Relaxed structures: Ca2Cu4SiGe

In Ca2Cu4SiGe, one Cu atom in 16 (next to 3 Cu and 3 Si) was replaced by Li, Zn or Pd. All runs used one cell of 32 atoms, in which the atoms and the lattice relaxed.

Ca2Cu4SiGe (P-3m1), relaxed in PBEsol:
{"group": "P-3m1", "cell": {"a": 4.087, "c": 9.784}, "sites": [["Ca", "2d", "1/3", "2/3", 0.7484], ["Cu", "2d", "1/3", "2/3", 0.0498], ["Cu", "2d", "1/3", "2/3", 0.4547], ["Ge", "1a", 0, 0, 0], ["Si", "1b", 0, 0, 0.5]]}

Ca2Cu4SiGe (P-3m1), relaxed in HSE06:
{"group": "P-3m1", "cell": {"a": 4.161, "c": 9.902}, "sites": [["Ca", "2d", "1/3", "2/3", 0.2516], ["Cu", "2d", "1/3", "2/3", 0.5426], ["Cu", "2d", "1/3", "2/3", 0.9535], ["Ge", "1a", 0, 0, 0], ["Si", "1b", 0, 0, 0.5]]}

Li substituting for Cu (next to 3 Cu and 3 Si) in Ca2Cu4SiGe (P-3m1), 1 in 16, relaxed in r2SCAN:
{"group": "P3m1", "cell": {"a": 8.241, "c": 9.879}, "sites": [["Ca", "1a", 0, 0, 0.2556], ["Ca", "1c", "2/3", "1/3", 0.7461], ["Ca", "3d", 0.0002, 0.5001, 0.2513], ["Ca", "3d", 0.1729, 0.3458, 0.7521], ["Cu", "1a", 0, 0, 0.9456], ["Cu", "1c", "2/3", "1/3", 0.0455], ["Cu", "1c", "2/3", "1/3", 0.4548], ["Cu", "3d", 0.0009, 0.5004, 0.5422], ["Cu", "3d", 0.1651, 0.3303, 0.4601], ["Cu", "3d", 0.1659, 0.3318, 0.0487], ["Cu", "3d", 0.5001, 0.0003, 0.9534], ["Ge", "1b", "1/3", "2/3", 0.0063], ["Ge", "3d", 0.3323, 0.1662, 0.9971], ["Li", "1a", 0, 0, 0.5577], ["Si", "1b", "1/3", "2/3", 0.5035], ["Si", "3d", 0.3374, 0.1687, 0.4902]]}

Li substituting for Cu (next to 3 Cu and 3 Si) in Ca2Cu4SiGe (P-3m1), 1 in 16, relaxed in PBEsol:
{"group": "P3m1", "cell": {"a": 8.195, "c": 9.779}, "sites": [["Ca", "1a", 0, 0, 0.2556], ["Ca", "1c", "2/3", "1/3", 0.7461], ["Ca", "3d", 0.0005, 0.5002, 0.2512], ["Ca", "3d", 0.1733, 0.3465, 0.752], ["Cu", "1a", 0, 0, 0.9434], ["Cu", "1c", "2/3", "1/3", 0.0475], ["Cu", "1c", "2/3", "1/3", 0.4524], ["Cu", "3d", 0.0005, 0.5002, 0.5441], ["Cu", "3d", 0.1651, 0.3303, 0.4578], ["Cu", "3d", 0.1659, 0.3318, 0.0508], ["Cu", "3d", 0.5001, 0.0003, 0.9517], ["Ge", "1b", "1/3", "2/3", 0.0056], ["Ge", "3d", 0.3321, 0.1661, 0.9972], ["Li", "1a", 0, 0, 0.5624], ["Si", "1b", "1/3", "2/3", 0.5027], ["Si", "3d", 0.3373, 0.1686, 0.4899]]}

Li substituting for Cu (next to 3 Cu and 3 Si) in Ca2Cu4SiGe (P-3m1), 1 in 16, relaxed in HSE06:
{"group": "P3m1", "cell": {"a": 8.341, "c": 9.896}, "sites": [["Ca", "1a", 0, 0, 0.2556], ["Ca", "1c", "2/3", "1/3", 0.7469], ["Ca", "3d", 0.172, 0.344, 0.7516], ["Ca", "3d", 0.5002, 0.0003, 0.2515], ["Cu", "1a", 0, 0, 0.9509], ["Cu", "1c", "2/3", "1/3", 0.0457], ["Cu", "1c", "2/3", "1/3", 0.4556], ["Cu", "3d", 0, 0.5, 0.9545], ["Cu", "3d", 0.001, 0.5005, 0.5415], ["Cu", "3d", 0.1649, 0.3297, 0.4598], ["Cu", "3d", 0.1659, 0.3319, 0.0471], ["Ge", "1b", "1/3", "2/3", 0.011], ["Ge", "3d", 0.333, 0.1665, 0.9948], ["Li", "1a", 0, 0, 0.5538], ["Si", "1b", "1/3", "2/3", 0.5071], ["Si", "3d", 0.3368, 0.1684, 0.4903]]}

Zn substituting for Cu (next to 3 Cu and 3 Si) in Ca2Cu4SiGe (P-3m1), 1 in 16, relaxed in r2SCAN:
{"group": "P3m1", "cell": {"a": 8.227, "c": 9.897}, "sites": [["Ca", "1a", 0, 0, 0.2505], ["Ca", "1c", "2/3", "1/3", 0.748], ["Ca", "3d", 0.0007, 0.5003, 0.2507], ["Ca", "3d", 0.1707, 0.3414, 0.7515], ["Cu", "1a", 0, 0, 0.9416], ["Cu", "1c", "2/3", "1/3", 0.0461], ["Cu", "1c", "2/3", "1/3", 0.4558], ["Cu", "3d", 0.0008, 0.5004, 0.5422], ["Cu", "3d", 0.1656, 0.3312, 0.457], ["Cu", "3d", 0.1661, 0.3322, 0.0479], ["Cu", "3d", 0.5003, 0.0006, 0.953], ["Ge", "1b", "1/3", "2/3", 0.0038], ["Ge", "3d", 0.3322, 0.1661, 0.0006], ["Si", "1b", "1/3", "2/3", 0.5041], ["Si", "3d", 0.3368, 0.1684, 0.4909], ["Zn", "1a", 0, 0, 0.5681]]}

Zn substituting for Cu (next to 3 Cu and 3 Si) in Ca2Cu4SiGe (P-3m1), 1 in 16, relaxed in PBEsol:
{"group": "P3m1", "cell": {"a": 8.187, "c": 9.78}, "sites": [["Ca", "1a", 0, 0, 0.2508], ["Ca", "1c", "2/3", "1/3", 0.7478], ["Ca", "3d", 0.0009, 0.5004, 0.251], ["Ca", "3d", 0.1715, 0.3429, 0.7513], ["Cu", "1a", 0, 0, 0.9386], ["Cu", "1c", "2/3", "1/3", 0.0481], ["Cu", "1c", "2/3", "1/3", 0.4537], ["Cu", "3d", 0.0006, 0.5003, 0.544], ["Cu", "3d", 0.1656, 0.3312, 0.4551], ["Cu", "3d", 0.166, 0.332, 0.0501], ["Cu", "3d", 0.5003, 0.0006, 0.9517], ["Ge", "1b", "1/3", "2/3", 0.0037], ["Ge", "3d", 0.3319, 0.1659, 0], ["Si", "1b", "1/3", "2/3", 0.5039], ["Si", "3d", 0.3367, 0.1684, 0.4911], ["Zn", "1a", 0, 0, 0.5703]]}

Zn substituting for Cu (next to 3 Cu and 3 Si) in Ca2Cu4SiGe (P-3m1), 1 in 16, relaxed in HSE06:
{"group": "P3m1", "cell": {"a": 8.324, "c": 9.929}, "sites": [["Ca", "1a", 0, 0, 0.2493], ["Ca", "1c", "2/3", "1/3", 0.7492], ["Ca", "3d", 0.0004, 0.5002, 0.2502], ["Ca", "3d", 0.1708, 0.3415, 0.7522], ["Cu", "1a", 0, 0, 0.9412], ["Cu", "1c", "2/3", "1/3", 0.0455], ["Cu", "1c", "2/3", "1/3", 0.457], ["Cu", "3d", 0.0008, 0.5004, 0.5419], ["Cu", "3d", 0.1656, 0.3312, 0.457], ["Cu", "3d", 0.166, 0.3319, 0.0467], ["Cu", "3d", 0.5003, 0.0006, 0.9543], ["Ge", "1b", "1/3", "2/3", 0.0056], ["Ge", "3d", 0.3323, 0.1662, 0.0006], ["Si", "1b", "1/3", "2/3", 0.5068], ["Si", "3d", 0.3366, 0.1683, 0.4893], ["Zn", "1a", 0, 0, 0.5688]]}

Pd substituting for Cu (next to 3 Cu and 3 Si) in Ca2Cu4SiGe (P-3m1), 1 in 16, relaxed in r2SCAN:
{"group": "P3m1", "cell": {"a": 8.245, "c": 9.892}, "sites": [["Ca", "1a", 0, 0, 0.2545], ["Ca", "1c", "2/3", "1/3", 0.7487], ["Ca", "3d", 0.1663, 0.3327, 0.748], ["Ca", "3d", 0.5007, 0.0014, 0.2506], ["Cu", "1a", 0, 0, 0.9561], ["Cu", "1c", "2/3", "1/3", 0.0465], ["Cu", "1c", "2/3", "1/3", 0.4576], ["Cu", "3d", 0, 0.5, 0.9528], ["Cu", "3d", 0.1668, 0.3335, 0.0477], ["Cu", "3d", 0.1696, 0.3391, 0.4539], ["Cu", "3d", 0.5002, 0.0005, 0.5423], ["Ge", "1b", "1/3", "2/3", 0.9981], ["Ge", "3d", 0.3334, 0.1667, 0.0004], ["Pd", "1a", 0, 0, 0.5534], ["Si", "1b", "1/3", "2/3", 0.4997], ["Si", "3d", 0.3357, 0.1678, 0.4994]]}

Pd substituting for Cu (next to 3 Cu and 3 Si) in Ca2Cu4SiGe (P-3m1), 1 in 16, relaxed in PBEsol:
{"group": "P3m1", "cell": {"a": 8.201, "c": 9.787}, "sites": [["Ca", "1a", 0, 0, 0.2538], ["Ca", "1c", "2/3", "1/3", 0.7487], ["Ca", "3d", 0.1668, 0.3335, 0.7481], ["Ca", "3d", 0.5008, 0.0015, 0.2507], ["Cu", "1a", 0, 0, 0.953], ["Cu", "1c", "2/3", "1/3", 0.0484], ["Cu", "1c", "2/3", "1/3", 0.4559], ["Cu", "3d", 0.1668, 0.3335, 0.0497], ["Cu", "3d", 0.1694, 0.3388, 0.4521], ["Cu", "3d", 0.5, 0.0001, 0.9508], ["Cu", "3d", 0.5002, 0.0004, 0.5442], ["Ge", "1b", "1/3", "2/3", 0.9981], ["Ge", "3d", 0.3333, 0.1666, 0.001], ["Pd", "1a", 0, 0, 0.5545], ["Si", "1b", "1/3", "2/3", 0.5002], ["Si", "3d", 0.3353, 0.1677, 0.4992]]}

Pd substituting for Cu (next to 3 Cu and 3 Si) in Ca2Cu4SiGe (P-3m1), 1 in 16, relaxed in HSE06:
{"group": "P3m1", "cell": {"a": 8.341, "c": 9.921}, "sites": [["Ca", "1a", 0, 0, 0.2539], ["Ca", "1c", "2/3", "1/3", 0.7489], ["Ca", "3d", 0.1651, 0.3303, 0.7477], ["Ca", "3d", 0.5008, 0.0016, 0.2505], ["Cu", "1a", 0, 0, 0.9569], ["Cu", "1c", "2/3", "1/3", 0.0454], ["Cu", "1c", "2/3", "1/3", 0.4575], ["Cu", "3d", 0.0001, 0.5, 0.9536], ["Cu", "3d", 0.1668, 0.3337, 0.046], ["Cu", "3d", 0.1697, 0.3394, 0.455], ["Cu", "3d", 0.5005, 0.0011, 0.5424], ["Ge", "1b", "1/3", "2/3", 0.9979], ["Ge", "3d", 0.3334, 0.1667, 0.0011], ["Pd", "1a", 0, 0, 0.5499], ["Si", "1b", "1/3", "2/3", 0.4973], ["Si", "3d", 0.3344, 0.1672, 0.5012]]}
